Relaxed structures: La2MnAlO6

Hydrostatic pressure was applied to La2MnAlO6. The atoms and the lattice relaxed at each pressure.

La2MnAlO6 (P4/mmm), at 2.5 GPa, spin-polarized, relaxed in PBEsol (VASP):
{"group": "P4/mmm", "cell": {"a": 3.803, "c": 7.548}, "sites": [["Al", "1a", 0, 0, 0], ["La", "2h", 0.5, 0.5, 0.2503], ["Mn", "1b", 0, 0, 0.5], ["O", "2e", 0, 0.5, 0.5], ["O", "2f", 0, 0.5, 0], ["O", "2g", 0, 0, 0.2454]]}

La2MnAlO6 (P4/mmm), at 5 GPa, spin-polarized, relaxed in PBEsol (VASP):
{"group": "P4/mmm", "cell": {"a": 3.788, "c": 7.52}, "sites": [["Al", "1a", 0, 0, 0], ["La", "2h", 0.5, 0.5, 0.2503], ["Mn", "1b", 0, 0, 0.5], ["O", "2e", 0, 0.5, 0.5], ["O", "2f", 0, 0.5, 0], ["O", "2g", 0, 0, 0.2454]]}

La2MnAlO6 (P4/mmm), at 10 GPa, spin-polarized, relaxed in PBEsol (VASP):
{"group": "P4/mmm", "cell": {"a": 3.76, "c": 7.464}, "sites": [["Al", "1a", 0, 0, 0], ["La", "2h", 0.5, 0.5, 0.2505], ["Mn", "1b", 0, 0, 0.5], ["O", "2e", 0, 0.5, 0.5], ["O", "2f", 0, 0.5, 0], ["O", "2g", 0, 0, 0.2457]]}
